Relaxed structures: MgRh2

In MgRh2, one Rh atom in 16 was replaced by Ir or Pt. All runs used one cell of 24 atoms, in which the atoms and the lattice relaxed.

MgRh2 (Fd-3m), relaxed in PBEsol:
{"group": "Fd-3m", "origin": 2, "cell": {"a": 7.212}, "sites": [["Mg", "8a", 0.125, 0.125, 0.125], ["Rh", "16d", 0, 0, 0.5]]}

MgRh2 (Fd-3m), relaxed in r2SCAN+SOC:
{"group": "Fd-3m", "origin": 2, "cell": {"a": 7.238}, "sites": [["Mg", "8a", 0.125, 0.125, 0.125], ["Rh", "16d", 0, 0, 0.5]]}

MgRh2 (Fd-3m), relaxed in HSE06:
{"group": "Fd-3m", "origin": 2, "cell": {"a": 7.215}, "sites": [["Mg", "8a", 0.125, 0.125, 0.125], ["Rh", "16d", 0, 0, 0.5]]}

Ir substituting for Rh in MgRh2 (Fd-3m), 1 in 16, relaxed in r2SCAN:
{"group": "R-3m", "cell": {"a": 10.248, "c": 12.53}, "sites": [["Ir", "3b", 0, 0, 0.5], ["Mg", "6c", 0, 0, 0.1253], ["Mg", "18h", 0.0003, 0.5001, 0.8748], ["Rh", "9d", 0, 0.5, 0.5], ["Rh", "18f", 0, 0.2503, 0], ["Rh", "18h", 0.0838, 0.1675, 0.666]]}

Ir substituting for Rh in MgRh2 (Fd-3m), 1 in 16, relaxed in PBEsol:
{"group": "R-3m", "cell": {"a": 10.214, "c": 12.484}, "sites": [["Ir", "3b", 0, 0, 0.5], ["Mg", "6c", 0, 0, 0.1253], ["Mg", "18h", 0.0005, 0.5002, 0.8749], ["Rh", "9d", 0, 0.5, 0.5], ["Rh", "18f", 0, 0.2501, 0], ["Rh", "18h", 0.0837, 0.1675, 0.666]]}

Ir substituting for Rh in MgRh2 (Fd-3m), 1 in 16, relaxed in r2SCAN+SOC:
{"group": "R-3m", "cell": {"a": 10.258, "c": 12.513}, "sites": [["Ir", "3b", 0, 0, 0.5], ["Mg", "6c", 0, 0, 0.1254], ["Mg", "18h", 0.0008, 0.5004, 0.8749], ["Rh", "9d", 0, 0.5, 0.5], ["Rh", "18f", 0, 0.2502, 0], ["Rh", "18h", 0.084, 0.1679, 0.6655]]}

Ir substituting for Rh in MgRh2 (Fd-3m), 1 in 16, relaxed in HSE06:
{"group": "R-3m", "cell": {"a": 10.221, "c": 12.477}, "sites": [["Ir", "3b", 0, 0, 0.5], ["Mg", "6c", 0, 0, 0.1252], ["Mg", "18h", 0.0007, 0.5004, 0.8747], ["Rh", "9d", 0, 0.5, 0.5], ["Rh", "18f", 0, 0.2515, 0], ["Rh", "18h", 0.084, 0.168, 0.6654]]}

Pt substituting for Rh in MgRh2 (Fd-3m), 1 in 16, relaxed in r2SCAN:
{"group": "R-3m", "cell": {"a": 10.235, "c": 12.599}, "sites": [["Mg", "6c", 0, 0, 0.1242], ["Mg", "18h", 0.0008, 0.5004, 0.8754], ["Pt", "3b", 0, 0, 0.5], ["Rh", "9d", 0, 0.5, 0.5], ["Rh", "18f", 0, 0.2493, 0], ["Rh", "18h", 0.0834, 0.1667, 0.6688]]}

Pt substituting for Rh in MgRh2 (Fd-3m), 1 in 16, relaxed in PBEsol:
{"group": "R-3m", "cell": {"a": 10.198, "c": 12.559}, "sites": [["Mg", "6c", 0, 0, 0.1242], ["Mg", "18h", 0.0008, 0.5004, 0.8753], ["Pt", "3b", 0, 0, 0.5], ["Rh", "9d", 0, 0.5, 0.5], ["Rh", "18f", 0, 0.2493, 0], ["Rh", "18h", 0.0833, 0.1667, 0.6687]]}

Pt substituting for Rh in MgRh2 (Fd-3m), 1 in 16, relaxed in r2SCAN+SOC:
{"group": "R-3m", "cell": {"a": 10.236, "c": 12.6}, "sites": [["Mg", "6c", 0, 0, 0.1243], ["Mg", "18h", 0.0008, 0.5004, 0.8754], ["Pt", "3b", 0, 0, 0.5], ["Rh", "9d", 0, 0.5, 0.5], ["Rh", "18f", 0, 0.2493, 0], ["Rh", "18h", 0.0834, 0.1667, 0.6686]]}

Pt substituting for Rh in MgRh2 (Fd-3m), 1 in 16, relaxed in HSE06:
{"group": "R-3m", "cell": {"a": 10.212, "c": 12.545}, "sites": [["Mg", "6c", 0, 0, 0.1241], ["Mg", "18h", 0.0013, 0.5007, 0.8754], ["Pt", "3b", 0, 0, 0.5], ["Rh", "9d", 0, 0.5, 0.5], ["Rh", "18f", 0, 0.2493, 0], ["Rh", "18h", 0.0835, 0.1669, 0.6686]]}
